Relaxed structures: Pt5Se9Te

One point defect at a time was put into Pt5Se9Te: Se vacancy (site 2 of 9); Se vacancy (site 6 of 9); Se-on-Pt antisite (site 3 of 5). The perfect cell has 60 atoms. Its lattice was held, and the atoms relaxed.

A neutral Se vacancy (site 2 of 9) in Pt5Se9Te (P3m1), 60-atom cell, relaxed in r2SCAN+D3(BJ):
{"group": "P3m1", "cell": {"a": 7.524, "c": 26.097}, "sites": [["Pt", "1c", "2/3", "1/3", 0.2124], ["Pt", "1c", "2/3", "1/3", 0.4048], ["Pt", "1c", "2/3", "1/3", 0.5968], ["Pt", "1c", "2/3", "1/3", 0.7945], ["Pt", "1c", "2/3", "1/3", 0.9928], ["Pt", "3d", 0.1667, 0.3334, 0.2115], ["Pt", "3d", 0.1667, 0.3334, 0.9929], ["Pt", "3d", 0.1667, 0.3334, 0.5977], ["Pt", "3d", 0.1667, 0.3335, 0.7945], ["Pt", "3d", 0.1686, 0.3372, 0.4066], ["Se", "1a", 0, 0, 0.5487], ["Se", "1a", 0, 0, 0.7453], ["Se", "1a", 0, 0, 0.9439], ["Se", "1b", "1/3", "2/3", 0.0421], ["Se", "1b", "1/3", "2/3", 0.2621], ["Se", "1b", "1/3", "2/3", 0.4573], ["Se", "1b", "1/3", "2/3", 0.6469], ["Se", "1b", "1/3", "2/3", 0.8436], ["Se", "3d", 0.0001, 0.5, 0.7455], ["Se", "3d", 0.0001, 0.5001, 0.9437], ["Se", "3d", 0.0028, 0.5014, 0.3567], ["Se", "3d", 0.0035, 0.5017, 0.5482], ["Se", "3d", 0.3278, 0.1639, 0.452], ["Se", "3d", 0.3309, 0.1654, 0.2631], ["Se", "3d", 0.3333, 0.1666, 0.8435], ["Se", "3d", 0.3334, 0.1667, 0.0419], ["Se", "3d", 0.3341, 0.1671, 0.6462], ["Te", "1a", 0, 0, 0.1557], ["Te", "3d", 0.5009, 0.0017, 0.1558]]}

A neutral Se vacancy (site 2 of 9) in Pt5Se9Te (P3m1), 60-atom cell, relaxed in rVV10:
{"group": "P3m1", "cell": {"a": 7.724, "c": 25.722}, "sites": [["Pt", "1c", "2/3", "1/3", 0.2079], ["Pt", "1c", "2/3", "1/3", 0.4031], ["Pt", "1c", "2/3", "1/3", 0.5988], ["Pt", "1c", "2/3", "1/3", 0.7967], ["Pt", "1c", "2/3", "1/3", 0.9942], ["Pt", "3d", 0.1667, 0.3333, 0.2075], ["Pt", "3d", 0.1667, 0.3334, 0.5997], ["Pt", "3d", 0.1668, 0.3336, 0.9943], ["Pt", "3d", 0.1668, 0.3336, 0.7968], ["Pt", "3d", 0.1681, 0.3363, 0.4048], ["Se", "1a", 0, 0, 0.5489], ["Se", "1a", 0, 0, 0.746], ["Se", "1a", 0, 0, 0.9437], ["Se", "1b", "1/3", "2/3", 0.0447], ["Se", "1b", "1/3", "2/3", 0.2596], ["Se", "1b", "1/3", "2/3", 0.4574], ["Se", "1b", "1/3", "2/3", 0.6504], ["Se", "1b", "1/3", "2/3", 0.8475], ["Se", "3d", 0.0002, 0.5001, 0.9434], ["Se", "3d", 0.0004, 0.5002, 0.7463], ["Se", "3d", 0.0029, 0.5015, 0.3537], ["Se", "3d", 0.0039, 0.5019, 0.5486], ["Se", "3d", 0.3268, 0.1634, 0.4515], ["Se", "3d", 0.3318, 0.1659, 0.2606], ["Se", "3d", 0.3334, 0.1667, 0.8472], ["Se", "3d", 0.3335, 0.1668, 0.0447], ["Se", "3d", 0.3337, 0.1668, 0.6496], ["Te", "1a", 0, 0, 0.1504], ["Te", "3d", 0.5004, 0.0009, 0.1503]]}

A neutral Se vacancy (site 6 of 9) in Pt5Se9Te (P3m1), 60-atom cell, relaxed in r2SCAN+D3(BJ):
{"group": "P3m1", "cell": {"a": 7.524, "c": 26.097}, "sites": [["Pt", "1c", "2/3", "1/3", 0.2078], ["Pt", "1c", "2/3", "1/3", 0.4043], ["Pt", "1c", "2/3", "1/3", 0.6029], ["Pt", "1c", "2/3", "1/3", 0.7969], ["Pt", "1c", "2/3", "1/3", 0.9893], ["Pt", "3d", 0.1666, 0.3333, 0.602], ["Pt", "3d", 0.1667, 0.3333, 0.9902], ["Pt", "3d", 0.1667, 0.3334, 0.4044], ["Pt", "3d", 0.1667, 0.3334, 0.2077], ["Pt", "3d", 0.1691, 0.3382, 0.7988], ["Se", "1a", 0, 0, 0.3555], ["Se", "1a", 0, 0, 0.5531], ["Se", "1a", 0, 0, 0.9412], ["Se", "1b", "1/3", "2/3", 0.0396], ["Se", "1b", "1/3", "2/3", 0.2585], ["Se", "1b", "1/3", "2/3", 0.4535], ["Se", "1b", "1/3", "2/3", 0.6508], ["Se", "1b", "1/3", "2/3", 0.8509], ["Se", "3d", 0.0002, 0.5001, 0.3554], ["Se", "3d", 0.0033, 0.5017, 0.7488], ["Se", "3d", 0.0039, 0.502, 0.9405], ["Se", "3d", 0.3277, 0.1639, 0.844], ["Se", "3d", 0.3308, 0.1654, 0.6517], ["Se", "3d", 0.3332, 0.1666, 0.2586], ["Se", "3d", 0.3335, 0.1667, 0.4534], ["Se", "3d", 0.3342, 0.1671, 0.0389], ["Se", "3d", 0.5009, 0.0018, 0.5535], ["Te", "1a", 0, 0, 0.1514], ["Te", "3d", 0.5001, 0.0001, 0.1516]]}

A neutral Se vacancy (site 6 of 9) in Pt5Se9Te (P3m1), 60-atom cell, relaxed in rVV10:
{"group": "P3m1", "cell": {"a": 7.724, "c": 25.722}, "sites": [["Pt", "1c", "2/3", "1/3", 0.206], ["Pt", "1c", "2/3", "1/3", 0.4038], ["Pt", "1c", "2/3", "1/3", 0.6022], ["Pt", "1c", "2/3", "1/3", 0.7967], ["Pt", "1c", "2/3", "1/3", 0.9922], ["Pt", "3d", 0.1666, 0.3332, 0.6015], ["Pt", "3d", 0.1667, 0.3333, 0.9931], ["Pt", "3d", 0.1667, 0.3334, 0.4039], ["Pt", "3d", 0.1667, 0.3335, 0.206], ["Pt", "3d", 0.1686, 0.3371, 0.7984], ["Se", "1a", 0, 0, 0.3535], ["Se", "1a", 0, 0, 0.5513], ["Se", "1a", 0, 0, 0.9422], ["Se", "1b", "1/3", "2/3", 0.0439], ["Se", "1b", "1/3", "2/3", 0.2584], ["Se", "1b", "1/3", "2/3", 0.4544], ["Se", "1b", "1/3", "2/3", 0.6518], ["Se", "1b", "1/3", "2/3", 0.8529], ["Se", "3d", 0.0002, 0.5001, 0.3534], ["Se", "3d", 0.0038, 0.5019, 0.7474], ["Se", "3d", 0.0046, 0.5023, 0.9417], ["Se", "3d", 0.3265, 0.1633, 0.8449], ["Se", "3d", 0.3315, 0.1658, 0.6527], ["Se", "3d", 0.3333, 0.1666, 0.2583], ["Se", "3d", 0.3335, 0.1668, 0.4544], ["Se", "3d", 0.3339, 0.1669, 0.043], ["Se", "3d", 0.5007, 0.0013, 0.5515], ["Te", "1a", 0, 0, 0.1482], ["Te", "3d", 0.0001, 0.5, 0.1485]]}

A neutral Se-on-Pt antisite (site 3 of 5) in Pt5Se9Te (P3m1), 60-atom cell, relaxed in r2SCAN+D3(BJ):
{"group": "P3m1", "cell": {"a": 7.524, "c": 26.097}, "sites": [["Pt", "1a", 0, 0, 0.207], ["Pt", "1a", 0, 0, 0.6015], ["Pt", "1a", 0, 0, 0.797], ["Pt", "1a", 0, 0, 0.9928], ["Pt", "3d", 0, 0.5, 0.7971], ["Pt", "3d", 0, 0.5, 0.9927], ["Pt", "3d", 0.0012, 0.5006, 0.2065], ["Pt", "3d", 0.5, 0, 0.4036], ["Pt", "3d", 0.5004, 0.0009, 0.6019], ["Se", "1a", 0, 0, 0.4037], ["Se", "1b", "1/3", "2/3", 0.3543], ["Se", "1b", "1/3", "2/3", 0.5525], ["Se", "1b", "1/3", "2/3", 0.7481], ["Se", "1b", "1/3", "2/3", 0.9435], ["Se", "1c", "2/3", "1/3", 0.0417], ["Se", "1c", "2/3", "1/3", 0.2579], ["Se", "1c", "2/3", "1/3", 0.4529], ["Se", "1c", "2/3", "1/3", 0.6511], ["Se", "1c", "2/3", "1/3", 0.8461], ["Se", "3d", 0.1666, 0.3332, 0.846], ["Se", "3d", 0.1667, 0.3334, 0.6505], ["Se", "3d", 0.1668, 0.3337, 0.0417], ["Se", "3d", 0.1671, 0.3342, 0.2576], ["Se", "3d", 0.1756, 0.3511, 0.4563], ["Se", "3d", 0.3332, 0.1666, 0.9436], ["Se", "3d", 0.3336, 0.1668, 0.748], ["Se", "3d", 0.3339, 0.167, 0.5526], ["Se", "3d", 0.3501, 0.175, 0.351], ["Te", "1b", "1/3", "2/3", 0.1501], ["Te", "3d", 0.3332, 0.1666, 0.1509]]}

A neutral Se-on-Pt antisite (site 3 of 5) in Pt5Se9Te (P3m1), 60-atom cell, relaxed in rVV10:
{"group": "P3m1", "cell": {"a": 7.724, "c": 25.722}, "sites": [["Pt", "1a", 0, 0, 0.2054], ["Pt", "1a", 0, 0, 0.6016], ["Pt", "1a", 0, 0, 0.7976], ["Pt", "1a", 0, 0, 0.9938], ["Pt", "3d", 0, 0.5, 0.4036], ["Pt", "3d", 0, 0.5, 0.9936], ["Pt", "3d", 0, 0.5, 0.7977], ["Pt", "3d", 0.0015, 0.5008, 0.2048], ["Pt", "3d", 0.5006, 0.0012, 0.6021], ["Se", "1a", 0, 0, 0.4036], ["Se", "1b", "1/3", "2/3", 0.3525], ["Se", "1b", "1/3", "2/3", 0.5509], ["Se", "1b", "1/3", "2/3", 0.7471], ["Se", "1b", "1/3", "2/3", 0.9427], ["Se", "1c", "2/3", "1/3", 0.0442], ["Se", "1c", "2/3", "1/3", 0.2581], ["Se", "1c", "2/3", "1/3", 0.4546], ["Se", "1c", "2/3", "1/3", 0.653], ["Se", "1c", "2/3", "1/3", 0.8483], ["Se", "3d", 0.1667, 0.3333, 0.848], ["Se", "3d", 0.1669, 0.3338, 0.652], ["Se", "3d", 0.167, 0.334, 0.044], ["Se", "3d", 0.1672, 0.3343, 0.2575], ["Se", "3d", 0.176, 0.3521, 0.4577], ["Se", "3d", 0.3333, 0.1667, 0.943], ["Se", "3d", 0.3339, 0.167, 0.7472], ["Se", "3d", 0.3342, 0.1671, 0.5513], ["Se", "3d", 0.3516, 0.1758, 0.3495], ["Te", "1b", "1/3", "2/3", 0.1469], ["Te", "3d", 0.3335, 0.1668, 0.1478]]}
